Relaxed structures: Si

Superlattices of Si and Ge were built with (001) interfaces. Each has n planes of Si and then n of Ge, and n was varied. Each stands free: its atoms and lattice relaxed, so the two kinds of layer share one in-plane lattice. The two pure crystals are given unstrained, in the same structure.

SiGe (F-43m), 1 + 1 superlattice, relaxed in PBE (Quantum ESPRESSO):
{"group": "F-43m", "cell": {"a": 5.597}, "sites": [["Ge", "4a", 0, 0, 0], ["Si", "4d", 0.25, 0.25, 0.75]]}
